Relaxed structures: Ni3Ag3Sn2

Hydrostatic pressure was applied to Ni3Ag3Sn2. The atoms and the lattice relaxed at each pressure.

Ni3Ag3Sn2 (P4mm), at 2 GPa, relaxed in PBEsol (VASP):
{"group": "P4mm", "cell": {"a": 3.996, "c": 7.517}, "sites": [["Ag", "1b", 0.5, 0.5, 0.4821], ["Ag", "2c", 0, 0.5, 0.7599], ["Ni", "1a", 0, 0, 0.0319], ["Ni", "2c", 0, 0.5, 0.2393], ["Sn", "1a", 0, 0, 0.4578], ["Sn", "1b", 0.5, 0.5, 0.0299]]}

Ni3Ag3Sn2 (P4mm), at 4 GPa, relaxed in PBEsol (VASP):
{"group": "P4mm", "cell": {"a": 3.979, "c": 7.479}, "sites": [["Ag", "1b", 0.5, 0.5, 0.4822], ["Ag", "2c", 0, 0.5, 0.7598], ["Ni", "1a", 0, 0, 0.0308], ["Ni", "2c", 0, 0.5, 0.2395], ["Sn", "1a", 0, 0, 0.4589], ["Sn", "1b", 0.5, 0.5, 0.0295]]}

Ni3Ag3Sn2 (P4mm), at 6 GPa, relaxed in PBEsol (VASP):
{"group": "P4mm", "cell": {"a": 3.962, "c": 7.447}, "sites": [["Ag", "1b", 0.5, 0.5, 0.4823], ["Ag", "2c", 0, 0.5, 0.7596], ["Ni", "1a", 0, 0, 0.03], ["Ni", "2c", 0, 0.5, 0.2397], ["Sn", "1a", 0, 0, 0.4598], ["Sn", "1b", 0.5, 0.5, 0.0292]]}
